Relaxed structures: SbTe

The amount of As in SbTe was varied, by putting it in place of one Sb atom (site 1 of 3) in cells of 48 and 12 atoms. In each cell the atoms and the lattice relaxed.

As substituting for Sb (site 1 of 3) in SbTe (P-3m1), 4.17% As, relaxed in PBE+D3(BJ) (VASP):
{"group": "P3m1", "cell": {"a": 8.575, "c": 23.284}, "sites": [["As", "1a", 0, 0, 0.1221], ["Sb", "1a", 0, 0, 0.8737], ["Sb", "1b", "1/3", "2/3", 0.4649], ["Sb", "1b", "1/3", "2/3", 0.7068], ["Sb", "1c", "2/3", "1/3", 0.2876], ["Sb", "1c", "2/3", "1/3", 0.5333], ["Sb", "3d", 0.0004, 0.5002, 0.8747], ["Sb", "3d", 0.1667, 0.3333, 0.2932], ["Sb", "3d", 0.1673, 0.3346, 0.5329], ["Sb", "3d", 0.3331, 0.1665, 0.7069], ["Sb", "3d", 0.3335, 0.1668, 0.466], ["Sb", "3d", 0.501, 0.0021, 0.1279], ["Te", "1a", 0, 0, 0.3669], ["Te", "1a", 0, 0, 0.6331], ["Te", "1b", "1/3", "2/3", 0.2106], ["Te", "1b", "1/3", "2/3", 0.9499], ["Te", "1c", "2/3", "1/3", 0.054], ["Te", "1c", "2/3", "1/3", 0.7908], ["Te", "3d", 0, 0.5, 0.6332], ["Te", "3d", 0.1598, 0.3196, 0.0567], ["Te", "3d", 0.1668, 0.3337, 0.7902], ["Te", "3d", 0.3237, 0.1619, 0.2079], ["Te", "3d", 0.3332, 0.1666, 0.9473], ["Te", "3d", 0.5019, 0.0039, 0.3653]]}

As substituting for Sb (site 1 of 3) in SbTe (P-3m1), 16.7% As, relaxed in PBE+D3(BJ) (VASP):
12
Lattice="4.2501 0 0 -2.1251 3.6807 0 0 0 23.0777" pbc="T T T"
Te 0 2.454 1.425
As 0 0 2.902
Te 2.125 1.227 4.65
Sb 0 2.454 6.593
Te 0 0 8.347
Sb 2.125 1.227 10.678
Sb 0 2.454 12.264
Te 0 0 14.615
Sb 2.125 1.227 16.353
Te 0 2.454 18.317
Sb 0 0 20.295
Te 2.125 1.227 22.026
